Relaxed structures: W3MoS5Se3

The amount of P in W3MoS5Se3 was varied, by putting it in place of one S atom (site 5 of 5) in cells of 24 and 12 atoms. In each cell the atoms and the lattice relaxed.

W3MoS5Se3 (Cm), relaxed in PBE+D3(BJ) (GPAW):
{"group": "Cm", "cell": {"a": 25.433, "b": 3.198, "c": 5.531, "beta": 102.0}, "sites": [["Mo", "2a", 0.3741, 0.5, 0.2021], ["S", "2a", 0.0643, 0, 0.4039], ["S", "2a", 0.1889, 0.5, 0.0244], ["S", "2a", 0.1903, 0, 0.524], ["S", "2a", 0.3124, 0.5, 0.4775], ["S", "2a", 0.4359, 0, 0.0956], ["Se", "2a", 0.0579, 0.5, 0.8992], ["Se", "2a", 0.3046, 0, 0.9712], ["Se", "2a", 0.4433, 0.5, 0.6017], ["W", "2a", 0.1271, 0, 0.7949], ["W", "2a", 0.1271, 0.5, 0.3009], ["W", "2a", 0.3741, 0, 0.7045]]}

P substituting for S (site 5 of 5) in W3MoS5Se3 (Cm), 10% P, relaxed in PBE+D3(BJ) (GPAW):
24
Lattice="-1.1347 3.2091 5.4346 1.1344 3.2091 -5.4347 -12.5367 -1.604 0.1237" pbc="T T T"
W -2.318 3.209 -4.299
Se -10.429 1.603 -3.153
P -4.243 3.209 -2.834
S -7.246 1.614 -2.499
S -1.165 3.209 -2.187
W -2.881 1.61 -1.624
W -2.881 4.807 -1.624
Mo -9.117 1.604 -0.991
S -10.809 0.001 -0.406
S -10.804 3.21 -0.402
S -4.741 1.6 -0.106
S -4.741 4.817 -0.106
Se -7.623 0.001 0.271
Se -7.626 3.21 0.254
Se -1.575 1.613 0.56
Se -1.575 4.804 0.559
W -3.452 3.209 1.13
W -9.692 0.001 1.713
W -9.683 3.21 1.718
Se -11.563 1.608 2.282
S -5.347 3.209 2.615
S -8.38 1.598 2.935
S -2.302 3.209 3.235
Mo -10.251 1.607 4.444

P substituting for S (site 5 of 5) in W3MoS5Se3 (Cm), 20% P, relaxed in PBE+D3(BJ) (GPAW):
12
Lattice="0 3.21 0 -1.1427 0 5.4282 12.5152 -1.605 -0.1476" pbc="T T T"
Se 4.917 1.605 0.14
Se 10.926 0 0.415
W 9.055 1.605 1.036
W 2.846 1.605 1.582
Se 0.971 0 2.145
P 7.096 1.605 2.452
S 4.156 0 2.802
S 10.24 1.605 3.107
W 8.502 0 3.627
Mo 2.283 0 4.307
S 0.591 1.605 4.889
S 6.651 0 5.18
